Relaxed structures: TaNbC2

Films of TaNbC2 with (100) faces were cut to different thicknesses. Each has the bulk's composition, and bare surfaces. Indices refer to the conventional cell of the ordered crystal (C2/m). On the cubic axes of the simpler crystal in which Nb and Ta aren't told apart, (100) is of the type {110}. The in-plane lattice was held at the bulk's, and all atoms relaxed.

The (100) surface of TaNbC2 (C2/m), 6.3 Å film, relaxed in PBE (GPAW):
16
Lattice="8.9431 0 0 0 3.166 0 0 0 17.7946" pbc="T T F"
C 4.487 1.583 6.533
C 8.905 1.583 6.52
Nb 2.266 1.583 6.682
Ta 6.685 1.583 6.73
Ta 0.013 0 7.977
C 2.235 0 8.037
Nb 4.456 0 8.067
C 6.705 0 8.1
Nb 2.248 1.583 9.727
C 8.941 1.583 9.695
C 4.469 1.583 9.758
Ta 6.69 1.583 9.817
Ta 0.018 0 11.065
Nb 4.437 0 11.112
C 2.216 0 11.262
C 6.742 0 11.274

The (100) surface of TaNbC2 (C2/m), 11.1 Å film, relaxed in PBE (GPAW):
28
Lattice="8.9431 0 0 0 3.166 0 0 0 22.5526" pbc="T T F"
C 4.493 1.583 6.493
C 8.907 1.583 6.523
Nb 2.262 1.583 6.69
Ta 6.689 1.583 6.714
Ta 0.021 0 8.013
C 2.232 0 8.057
Nb 4.446 0 8.062
C 6.707 0 8.105
Nb 2.25 1.583 9.65
C 4.479 1.583 9.699
Ta 6.69 1.583 9.673
C 8.932 1.583 9.701
C 2.224 0 11.274
Nb 4.469 0 11.276
C 6.715 0 11.279
Ta 8.941 0 11.276
C 0.007 1.583 12.851
Ta 2.248 1.583 12.88
C 4.459 1.583 12.853
Nb 6.688 1.583 12.902
C 2.231 0 14.448
Nb 4.492 0 14.491
C 6.706 0 14.496
Ta 8.917 0 14.539
Ta 2.249 1.583 15.839
Nb 6.676 1.583 15.863
C 0.031 1.583 16.029
C 4.445 1.583 16.06

The (100) surface of TaNbC2 (C2/m), 15.9 Å film, relaxed in PBE (GPAW):
40
Lattice="8.9431 0 0 0 3.166 0 0 0 27.3106" pbc="T T F"
C 4.492 1.583 6.499
C 8.91 1.583 6.516
Nb 2.228 1.583 6.696
Ta 6.702 1.583 6.715
Ta 0.014 0 8.019
Nb 4.442 0 7.995
C 2.227 0 8.063
C 6.702 0 8.102
Nb 2.245 1.583 9.661
C 4.476 1.583 9.696
Ta 6.681 1.583 9.678
C 8.924 1.583 9.701
Ta 0.007 0 11.288
C 2.218 0 11.273
Nb 4.452 0 11.302
C 6.715 0 11.261
C 0.006 1.583 12.859
Ta 2.269 1.583 12.882
C 4.459 1.583 12.861
Nb 6.662 1.583 12.888
Nb 4.511 0 14.423
Ta 8.904 0 14.428
C 2.224 0 14.451
C 6.714 0 14.45
C 0.012 1.583 16.038
Ta 2.223 1.583 16.022
C 4.458 1.583 16.049
Nb 6.721 1.583 16.008
C 2.248 0 17.61
Ta 4.492 0 17.632
C 6.697 0 17.615
Nb 8.928 0 17.65
C 0.003 1.583 19.247
C 4.471 1.583 19.208
Ta 2.216 1.583 19.291
Nb 6.731 1.583 19.316
Nb 0.001 0 20.615
Ta 4.471 0 20.596
C 2.263 0 20.795
C 6.681 0 20.812
